Relaxed structures: NbNi3

In NbNi3, every Nb atom was replaced by Ti or Hf. Each began in the structure of NbNi3, and the atoms and the lattice relaxed within its symmetry.

NbNi3 (Pmmn), relaxed in r2SCAN (our DFT code):
{"group": "Pmmn", "origin": 2, "cell": {"a": 4.215, "b": 5.064, "c": 4.512}, "sites": [["Nb", "2a", 0.25, 0.25, 0.1507], ["Ni", "2b", 0.25, 0.75, 0.1836], ["Ni", "4e", 0.25, 0.001, 0.6585]]}

NbNi3 (Pmmn), relaxed in AM05 (VASP):
{"group": "Pmmn", "origin": 2, "cell": {"a": 4.196, "b": 5.052, "c": 4.503}, "sites": [["Nb", "2a", 0.25, 0.25, 0.1511], ["Ni", "2b", 0.25, 0.75, 0.1842], ["Ni", "4e", 0.25, 0.0009, 0.6584]]}

NbNi3 (Pmmn), relaxed in r2SCAN+rVV10 (our DFT code):
{"group": "Pmmn", "origin": 2, "cell": {"a": 4.202, "b": 5.049, "c": 4.499}, "sites": [["Nb", "2a", 0.25, 0.25, 0.1508], ["Ni", "2b", 0.25, 0.75, 0.1839], ["Ni", "4e", 0.25, 0.001, 0.6585]]}

NbNi3 (Pmmn), relaxed in r2SCAN-L (VASP):
{"group": "Pmmn", "origin": 2, "cell": {"a": 4.238, "b": 5.093, "c": 4.538}, "sites": [["Nb", "2a", 0.25, 0.25, 0.1507], ["Ni", "2b", 0.25, 0.75, 0.183], ["Ni", "4e", 0.25, 0.0007, 0.6584]]}

NbNi3 (Pmmn), relaxed in HSE06 (our DFT code):
{"group": "Pmmn", "origin": 2, "cell": {"a": 4.232, "b": 5.019, "c": 4.497}, "sites": [["Nb", "2a", 0.25, 0.25, 0.1504], ["Ni", "2b", 0.25, 0.75, 0.1767], ["Ni", "4e", 0.25, 0.0001, 0.6587]]}

TiNi3 (Pmmn), relaxed in PBEsol (our DFT code):
{"group": "Pmmn", "origin": 2, "cell": {"a": 4.054, "b": 5.033, "c": 4.444}, "sites": [["Ni", "2b", 0.25, 0.75, 0.1858], ["Ni", "4e", 0.25, 0.0028, 0.6636], ["Ti", "2a", 0.25, 0.25, 0.1562]]}

TiNi3 (Pmmn), relaxed in r2SCAN+rVV10 (our DFT code):
{"group": "Pmmn", "origin": 2, "cell": {"a": 4.056, "b": 5.035, "c": 4.448}, "sites": [["Ni", "2b", 0.25, 0.75, 0.1867], ["Ni", "4e", 0.25, 0.0031, 0.6633], ["Ti", "2a", 0.25, 0.25, 0.1562]]}

TiNi3 (Pmmn), relaxed in r2SCAN-L (VASP):
{"group": "Pmmn", "origin": 2, "cell": {"a": 4.089, "b": 5.079, "c": 4.486}, "sites": [["Ni", "2b", 0.25, 0.75, 0.1862], ["Ni", "4e", 0.25, 0.0029, 0.6633], ["Ti", "2a", 0.25, 0.25, 0.1559]]}

TiNi3 (Pmmn), relaxed in HSE06 (our DFT code):
{"group": "Pmmn", "origin": 2, "cell": {"a": 4.056, "b": 5.04, "c": 4.466}, "sites": [["Ni", "2b", 0.25, 0.75, 0.1816], ["Ni", "4e", 0.25, 0.0034, 0.6645], ["Ti", "2a", 0.25, 0.25, 0.1575]]}

HfNi3 (Pmmn), relaxed in PBEsol (our DFT code):
{"group": "Pmmn", "origin": 2, "cell": {"a": 4.127, "b": 5.178, "c": 4.698}, "sites": [["Hf", "2a", 0.25, 0.25, 0.1441], ["Ni", "2b", 0.25, 0.75, 0.2105], ["Ni", "4e", 0.25, 0.0081, 0.652]]}

HfNi3 (Pmmn), relaxed in AM05 (VASP):
{"group": "Pmmn", "origin": 2, "cell": {"a": 4.125, "b": 5.168, "c": 4.672}, "sites": [["Hf", "2a", 0.25, 0.25, 0.1456], ["Ni", "2b", 0.25, 0.75, 0.2083], ["Ni", "4e", 0.25, 0.0074, 0.6532]]}

HfNi3 (Pmmn), relaxed in r2SCAN+rVV10 (our DFT code):
{"group": "Pmmn", "origin": 2, "cell": {"a": 4.127, "b": 5.183, "c": 4.7}, "sites": [["Hf", "2a", 0.25, 0.25, 0.1441], ["Ni", "2b", 0.25, 0.75, 0.2113], ["Ni", "4e", 0.25, 0.0085, 0.6518]]}

HfNi3 (Pmmn), relaxed in r2SCAN-L (VASP):
{"group": "Pmmn", "origin": 2, "cell": {"a": 4.161, "b": 5.223, "c": 4.736}, "sites": [["Hf", "2a", 0.25, 0.25, 0.144], ["Ni", "2b", 0.25, 0.75, 0.2099], ["Ni", "4e", 0.25, 0.0082, 0.6521]]}

HfNi3 (Pmmn), relaxed in HSE06 (our DFT code):
{"group": "Pmmn", "origin": 2, "cell": {"a": 4.149, "b": 5.206, "c": 4.71}, "sites": [["Hf", "2a", 0.25, 0.25, 0.1477], ["Ni", "2b", 0.25, 0.75, 0.2059], ["Ni", "4e", 0.25, 0.0081, 0.6551]]}

HfNi3 (Pmmn), held on the lattice of NbNi3, relaxed in r2SCAN (our DFT code):
{"group": "Pmmn", "origin": 2, "cell": {"a": 4.215, "b": 5.064, "c": 4.512}, "sites": [["Hf", "2a", 0.25, 0.25, 0.1502], ["Ni", "2b", 0.25, 0.75, 0.203], ["Ni", "4e", 0.25, 0.0039, 0.6572]]}

HfNi3 (Pmmn), held on the lattice of NbNi3, relaxed in PBEsol (our DFT code):
{"group": "Pmmn", "origin": 2, "cell": {"a": 4.195, "b": 5.047, "c": 4.496}, "sites": [["Hf", "2a", 0.25, 0.25, 0.1503], ["Ni", "2b", 0.25, 0.75, 0.2017], ["Ni", "4e", 0.25, 0.0035, 0.6573]]}

HfNi3 (Pmmn), held on the lattice of NbNi3, relaxed in r2SCAN+rVV10 (our DFT code):
{"group": "Pmmn", "origin": 2, "cell": {"a": 4.202, "b": 5.049, "c": 4.499}, "sites": [["Hf", "2a", 0.25, 0.25, 0.1503], ["Ni", "2b", 0.25, 0.75, 0.2026], ["Ni", "4e", 0.25, 0.0038, 0.6572]]}

HfNi3 (Pmmn), held on the lattice of NbNi3, relaxed in r2SCAN-L (VASP):
{"group": "Pmmn", "origin": 2, "cell": {"a": 4.238, "b": 5.093, "c": 4.538}, "sites": [["Hf", "2a", 0.25, 0.25, 0.1499], ["Ni", "2b", 0.25, 0.75, 0.2022], ["Ni", "4e", 0.25, 0.0034, 0.6571]]}

HfNi3 (Pmmn), held on the lattice of NbNi3, relaxed in HSE06 (our DFT code):
{"group": "Pmmn", "origin": 2, "cell": {"a": 4.231, "b": 5.019, "c": 4.497}, "sites": [["Hf", "2a", 0.25, 0.25, 0.152], ["Ni", "2b", 0.25, 0.75, 0.1986], ["Ni", "4e", 0.25, 0.0032, 0.6592]]}
